Relaxed structures: Ti3Pt3Ge2Si

Biaxial strain was applied to Ti3Pt3Ge2Si in the (0001) plane. Positive strain is tensile. Indices refer to the conventional cell of the ordered crystal (P3m1). On the cubic axes of the simpler crystal in which Si and Ge aren't told apart, (0001) is of the type {111}. The atoms and the rest of the lattice relaxed, so that the only stress is the imposed one.

Ti3Pt3Ge2Si (P3m1), -1% biaxial strain in the (0001) plane, relaxed in PBE (ABINIT):
{"group": "P3m1", "cell": {"a": 4.17, "c": 10.407}, "sites": [["Ge", "1b", "1/3", "2/3", 0.4992], ["Ge", "1c", "2/3", "1/3", 0.1634], ["Pt", "1a", 0, 0, 0.5886], ["Pt", "1b", "1/3", "2/3", 0.2498], ["Pt", "1c", "2/3", "1/3", 0.9121], ["Si", "1a", 0, 0, 0.8326], ["Ti", "1a", 0, 0, 0.336], ["Ti", "1b", "1/3", "2/3", 0.9992], ["Ti", "1c", "2/3", "1/3", 0.6691]]}

Ti3Pt3Ge2Si (P3m1), -0.5% biaxial strain in the (0001) plane, relaxed in PBE (ABINIT):
{"group": "P3m1", "cell": {"a": 4.191, "c": 10.367}, "sites": [["Ge", "1b", "1/3", "2/3", 0.5], ["Ge", "1c", "2/3", "1/3", 0.1642], ["Pt", "1a", 0, 0, 0.5886], ["Pt", "1b", "1/3", "2/3", 0.2498], ["Pt", "1c", "2/3", "1/3", 0.9122], ["Si", "1a", 0, 0, 0.8331], ["Ti", "1a", 0, 0, 0.3353], ["Ti", "1b", "1/3", "2/3", 0.9985], ["Ti", "1c", "2/3", "1/3", 0.6683]]}

Ti3Pt3Ge2Si (P3m1), +0.5% biaxial strain in the (0001) plane, relaxed in PBE (ABINIT):
{"group": "P3m1", "cell": {"a": 4.233, "c": 10.289}, "sites": [["Ge", "1b", "1/3", "2/3", 0.5014], ["Ge", "1c", "2/3", "1/3", 0.1658], ["Pt", "1a", 0, 0, 0.5885], ["Pt", "1b", "1/3", "2/3", 0.2497], ["Pt", "1c", "2/3", "1/3", 0.9123], ["Si", "1a", 0, 0, 0.8342], ["Ti", "1a", 0, 0, 0.3339], ["Ti", "1b", "1/3", "2/3", 0.9972], ["Ti", "1c", "2/3", "1/3", 0.6669]]}

Ti3Pt3Ge2Si (P3m1), +1% biaxial strain in the (0001) plane, relaxed in PBE (ABINIT):
{"group": "P3m1", "cell": {"a": 4.254, "c": 10.252}, "sites": [["Ge", "1b", "1/3", "2/3", 0.5022], ["Ge", "1c", "2/3", "1/3", 0.1666], ["Pt", "1a", 0, 0, 0.5885], ["Pt", "1b", "1/3", "2/3", 0.2497], ["Pt", "1c", "2/3", "1/3", 0.9124], ["Si", "1a", 0, 0, 0.8347], ["Ti", "1a", 0, 0, 0.3332], ["Ti", "1b", "1/3", "2/3", 0.9965], ["Ti", "1c", "2/3", "1/3", 0.6662]]}

Ti3Pt3Ge2Si (P3m1), +1% biaxial strain in the (0001) plane, other dimensions held, relaxed in PBE (ABINIT):
{"group": "P3m1", "cell": {"a": 4.254, "c": 10.328}, "sites": [["Ge", "1b", "1/3", "2/3", 0.5015], ["Ge", "1c", "2/3", "1/3", 0.1659], ["Pt", "1a", 0, 0, 0.5886], ["Pt", "1b", "1/3", "2/3", 0.2497], ["Pt", "1c", "2/3", "1/3", 0.9124], ["Si", "1a", 0, 0, 0.8342], ["Ti", "1a", 0, 0, 0.3338], ["Ti", "1b", "1/3", "2/3", 0.997], ["Ti", "1c", "2/3", "1/3", 0.6669]]}
